Monoclinic AlInGa6P2As6 from first principles

AlInGa6P2As6 was derived from InGa3PAs3 (Pm; itself made from GaAs by substitution) by replacing 50% of the In by Al in an ordered pattern.

Method
LDA: plane-wave DFT (VASP), gave the structure
HSE06@PBE: hybrid DFT (GPAW), at the LDA geometry
PET-OMat-S: machine-learned potential, relaxed for itself

Computing times, on virtual CPUs of a shared server
Method | k-points | One run
LDA (VASP) | 4×4×4 | not given
r2SCAN (GPAW) | 4×4×4 | 6.1 min on 8 CPUs
HSE06@PBE (GPAW) | 3×3×3 | 5.4 min on 4 CPUs
PET-OMat-S | n/a | under 1 s on 1 CPU
One run is the wall time to compute the 16-atom cell from scratch, at fixed geometry with those k-points, plus any analysis of its bands, orbitals and charges, which differs between methods.

The formation energy's elemental references include orthorhombic P.

Structure
The crystal is monoclinic (Cm). Its primitive cell in POSCAR format:
AlInGa6P2As6
1.0
0 -7.9337 0
6.8828 -3.9668 -0.0023
-2.2964 3.9668 6.4961
P Ga As Al In
2 6 6 1 1
Direct
0.37 0.87 0.11
0.8743 0.8745 0.1232
0.0045 0.9954 0.0041
0.5042 0.9954 0.0041
0.9994 0.5004 0.5
0.5003 0.5004 0.5
0.4978 0.5073 0.0028
0.9978 0.5071 0.0027
0.8906 0.8705 0.6309
0.3697 0.8705 0.6309
0.8751 0.375 0.1252
0.3752 0.375 0.1252
0.8753 0.3752 0.6257
0.3707 0.3892 0.6306
0.9969 0.9974 0.4911
0.4983 0.9967 0.4932

Properties
Property | Method and value
Band gap (eV) | LDA gives 0.58, HSE06@PBE gives 1.49
Formation energy (eV/atom) | LDA gives −0.325, PET-OMat-S gives −0.340
Volume per atom (Å³) | LDA gives 22.17, PET-OMat-S gives 23.72
Bulk modulus (GPa) | PET-OMat-S gives 61
Harmonic-mean electron mass (m_e) | LDA gives 0.052

In LDA the gap is direct in this ordered cell; the valence edge is mainly As p; the conduction edge is mainly Ga s and As s.

Stability
At 0 K, PET-OMat-S finds no imaginary vibration at the zone centre.